Hexagonal CdIn2SiO6 from first principles

The starting structure is that of InGaO3 (P6_3/mmc), with Ga replaced by equal parts of Cd and Si in one ordered arrangement.

We optimised the atoms and lattice with plane-wave PBE+D3(BJ) in VASP, keeping the symmetry.

Computing times, on virtual CPUs of a shared server
Method | k-points | One run
PBE+D3(BJ) (VASP) | 11×11×3 | 3.1 min on 1 CPU
r2SCAN+D3(BJ) (VASP) | 11×11×3 | 4.5 min on 2 CPUs
One run is the wall time to compute the 10-atom cell from scratch, at fixed geometry with those k-points, plus any analysis of its bands, orbitals and charges, which differs between methods.

A machine-learned potential finds that this structure, once disturbed, distorts and gains at least 219 meV per atom.

data_CdIn2SiO6
_symmetry_space_group_name_H-M 'P-6m2'
_symmetry_Int_Tables_number 187
_cell_length_a 3.483
_cell_length_b 3.483
_cell_length_c 12.351
_cell_angle_alpha 90
_cell_angle_beta 90
_cell_angle_gamma 120
loop_
_atom_site_label
_atom_site_fract_x
_atom_site_fract_y
_atom_site_fract_z
O1 0.3333 0.6667 0.2048
O2 0.6667 0.3333 0.3664
O3 0 0 0
O4 0 0 0.5
Si1 0.6667 0.3333 0.5
Cd1 0.3333 0.6667 0
In1 0 0 0.2621

Cd has 5 O at 2.01 to 2.53 Å; In has 6 O at 2.13 to 2.39 Å; Si has 5 O at 1.65 to 2.01 Å.

Method | Formation energy (eV/atom) | Volume per atom (Å³)
PBE+D3(BJ) | −1.561 | 12.97

It has no band gap in PBE+D3(BJ).